Relaxed structures: MnFe2CoNi8

A uniaxial stress strained MnFe2CoNi8 along [100]. Positive strain is tensile. Indices refer to the conventional cell of the ordered crystal (C2/m). On the hexagonal axes of the simpler crystal in which Co and Ni aren't told apart, [100] is of the type <10-10>. The atoms and the rest of the lattice relaxed, so that the only stress is the imposed one.

MnFe2CoNi8 (C2/m), -1% uniaxial strain along [100], spin-polarized, relaxed in PBE (VASP):
{"group": "C2/m", "cell": {"a": 8.633, "b": 5.02, "c": 6.162, "beta": 90.32}, "sites": [["Co", "2c", 0, 0, 0.5], ["Fe", "4i", 0.1653, 0, 0.8292], ["Mn", "2d", 0, 0.5, 0.5], ["Ni", "4f", 0.25, 0.25, 0.5], ["Ni", "4i", 0.1673, 0.5, 0.8354], ["Ni", "8j", 0.0841, 0.2493, 0.1649]]}

MnFe2CoNi8 (C2/m), +1% uniaxial strain along [100], spin-polarized, relaxed in PBE (VASP):
{"group": "C2/m", "cell": {"a": 8.808, "b": 4.986, "c": 6.139, "beta": 90.9}, "sites": [["Co", "2c", 0, 0, 0.5], ["Fe", "4i", 0.1652, 0, 0.8292], ["Mn", "2d", 0, 0.5, 0.5], ["Ni", "4f", 0.25, 0.25, 0.5], ["Ni", "4i", 0.1678, 0.5, 0.8354], ["Ni", "8j", 0.084, 0.2494, 0.1649]]}

MnFe2CoNi8 (C2/m), +2% uniaxial strain along [100], spin-polarized, relaxed in PBE (VASP):
{"group": "C2/m", "cell": {"a": 8.895, "b": 4.972, "c": 6.127, "beta": 91.16}, "sites": [["Co", "2c", 0, 0, 0.5], ["Fe", "4i", 0.1651, 0, 0.8291], ["Mn", "2d", 0, 0.5, 0.5], ["Ni", "4f", 0.25, 0.25, 0.5], ["Ni", "4i", 0.1681, 0.5, 0.8355], ["Ni", "8j", 0.0839, 0.2495, 0.1649]]}

MnFe2CoNi8 (C2/m), +2% uniaxial strain along [100], other dimensions held, spin-polarized, relaxed in PBE (VASP):
{"group": "C2/m", "cell": {"a": 8.895, "b": 5.002, "c": 6.151, "beta": 90.64}, "sites": [["Co", "2c", 0, 0, 0.5], ["Fe", "4i", 0.1651, 0, 0.8291], ["Mn", "2d", 0, 0.5, 0.5], ["Ni", "4f", 0.25, 0.25, 0.5], ["Ni", "4i", 0.168, 0.5, 0.8354], ["Ni", "8j", 0.084, 0.2494, 0.1648]]}
